Relaxed structures: CV2

Biaxial strain was applied to CV2 in the (11-20) plane. Positive strain is tensile. The atoms and the rest of the lattice relaxed, so that the only stress is the imposed one.

CV2 (P-3m1), -2% biaxial strain in the (11-20) plane, relaxed in r2SCAN (our DFT code):
{"group": "C2/m", "cell": {"a": 4.884, "b": 2.91, "c": 4.411, "beta": 90.0}, "sites": [["C", "2a", 0, 0, 0], ["V", "4i", 0.1663, 0.5, 0.7432]]}

CV2 (P-3m1), -2% biaxial strain in the (11-20) plane, relaxed in PBEsol (our DFT code):
{"group": "C2/m", "cell": {"a": 4.854, "b": 2.892, "c": 4.389, "beta": 90.0}, "sites": [["C", "2a", 0, 0, 0], ["V", "4i", 0.1662, 0.5, 0.7436]]}

CV2 (P-3m1), -2% biaxial strain in the (11-20) plane, relaxed in HSE06 (our DFT code):
{"group": "C2/m", "cell": {"a": 4.843, "b": 2.893, "c": 4.372, "beta": 90.0}, "sites": [["C", "2a", 0, 0, 0], ["V", "4i", 0.167, 0.5, 0.742]]}

CV2 (P-3m1), -2% biaxial strain in the (11-20) plane, relaxed in LDA (CP2K):
{"group": "C2/m", "cell": {"a": 4.822, "b": 2.874, "c": 4.353, "beta": 90.0}, "sites": [["C", "2a", 0, 0, 0], ["V", "4i", 0.1663, 0.5, 0.7429]]}

CV2 (P-3m1), -1% biaxial strain in the (11-20) plane, relaxed in r2SCAN (our DFT code):
{"group": "C2/m", "cell": {"a": 4.933, "b": 2.893, "c": 4.456, "beta": 90.0}, "sites": [["C", "2a", 0, 0, 0], ["V", "4i", 0.1665, 0.5, 0.7444]]}

CV2 (P-3m1), -1% biaxial strain in the (11-20) plane, relaxed in PBEsol (our DFT code):
{"group": "C2/m", "cell": {"a": 4.903, "b": 2.875, "c": 4.434, "beta": 90.0}, "sites": [["C", "2a", 0, 0, 0], ["V", "4i", 0.1664, 0.5, 0.7449]]}

CV2 (P-3m1), -1% biaxial strain in the (11-20) plane, relaxed in HSE06 (our DFT code):
{"group": "C2/m", "cell": {"a": 4.892, "b": 2.875, "c": 4.416, "beta": 90.0}, "sites": [["C", "2a", 0, 0, 0], ["V", "4i", 0.1669, 0.5, 0.7433]]}

CV2 (P-3m1), -1% biaxial strain in the (11-20) plane, relaxed in LDA (CP2K):
{"group": "C2/m", "cell": {"a": 4.871, "b": 2.857, "c": 4.397, "beta": 90.0}, "sites": [["C", "2a", 0, 0, 0], ["V", "4i", 0.1665, 0.5, 0.7442]]}

CV2 (P-3m1), +1% biaxial strain in the (11-20) plane, relaxed in r2SCAN (our DFT code):
{"group": "C2/m", "cell": {"a": 5.033, "b": 2.862, "c": 4.546, "beta": 90.0}, "sites": [["C", "2a", 0, 0, 0], ["V", "4i", 0.1668, 0.5, 0.747]]}

CV2 (P-3m1), +1% biaxial strain in the (11-20) plane, relaxed in PBEsol (our DFT code):
{"group": "C2/m", "cell": {"a": 5.002, "b": 2.845, "c": 4.523, "beta": 90.0}, "sites": [["C", "2a", 0, 0, 0], ["V", "4i", 0.167, 0.5, 0.7476]]}

CV2 (P-3m1), +1% biaxial strain in the (11-20) plane, relaxed in HSE06 (our DFT code):
{"group": "C2/m", "cell": {"a": 4.991, "b": 2.833, "c": 4.506, "beta": 90.0}, "sites": [["C", "2a", 0, 0, 0], ["V", "4i", 0.1665, 0.5, 0.7459]]}

CV2 (P-3m1), +1% biaxial strain in the (11-20) plane, relaxed in LDA (CP2K):
{"group": "C2/m", "cell": {"a": 4.97, "b": 2.826, "c": 4.486, "beta": 90.0}, "sites": [["C", "2a", 0, 0, 0], ["V", "4i", 0.1669, 0.5, 0.747]]}

CV2 (P-3m1), +2% biaxial strain in the (11-20) plane, relaxed in r2SCAN (our DFT code):
{"group": "C2/m", "cell": {"a": 5.083, "b": 2.848, "c": 4.591, "beta": 90.0}, "sites": [["C", "2a", 0, 0, 0], ["V", "4i", 0.1668, 0.5, 0.7484]]}

CV2 (P-3m1), +2% biaxial strain in the (11-20) plane, relaxed in PBEsol (our DFT code):
{"group": "C2/m", "cell": {"a": 5.052, "b": 2.831, "c": 4.568, "beta": 90.0}, "sites": [["C", "2a", 0, 0, 0], ["V", "4i", 0.1673, 0.5, 0.7491]]}

CV2 (P-3m1), +2% biaxial strain in the (11-20) plane, relaxed in HSE06 (our DFT code):
{"group": "C2/m", "cell": {"a": 5.04, "b": 2.816, "c": 4.55, "beta": 90.0}, "sites": [["C", "2a", 0, 0, 0], ["V", "4i", 0.1667, 0.5, 0.7474]]}

CV2 (P-3m1), +2% biaxial strain in the (11-20) plane, relaxed in LDA (CP2K):
{"group": "C2/m", "cell": {"a": 5.019, "b": 2.812, "c": 4.531, "beta": 90.0}, "sites": [["C", "2a", 0, 0, 0], ["V", "4i", 0.1671, 0.5, 0.7485]]}

CV2 (P-3m1), +2% biaxial strain in the (11-20) plane, other dimensions held, relaxed in r2SCAN (our DFT code):
{"group": "C2/m", "cell": {"a": 5.083, "b": 2.877, "c": 4.591, "beta": 90.0}, "sites": [["C", "2a", 0, 0, 0], ["V", "4i", 0.1667, 0.5, 0.7491]]}

CV2 (P-3m1), +2% biaxial strain in the (11-20) plane, other dimensions held, relaxed in PBEsol (our DFT code):
{"group": "C2/m", "cell": {"a": 5.052, "b": 2.86, "c": 4.568, "beta": 90.0}, "sites": [["C", "2a", 0, 0, 0], ["V", "4i", 0.1671, 0.5, 0.7498]]}

CV2 (P-3m1), +2% biaxial strain in the (11-20) plane, other dimensions held, relaxed in HSE06 (our DFT code):
{"group": "C2/m", "cell": {"a": 5.04, "b": 2.853, "c": 4.55, "beta": 90.0}, "sites": [["C", "2a", 0, 0, 0], ["V", "4i", 0.1665, 0.5, 0.7481]]}

CV2 (P-3m1), +2% biaxial strain in the (11-20) plane, other dimensions held, relaxed in LDA (CP2K):
{"group": "C2/m", "cell": {"a": 5.019, "b": 2.841, "c": 4.531, "beta": 90.0}, "sites": [["C", "2a", 0, 0, 0], ["V", "4i", 0.1669, 0.5, 0.7493]]}
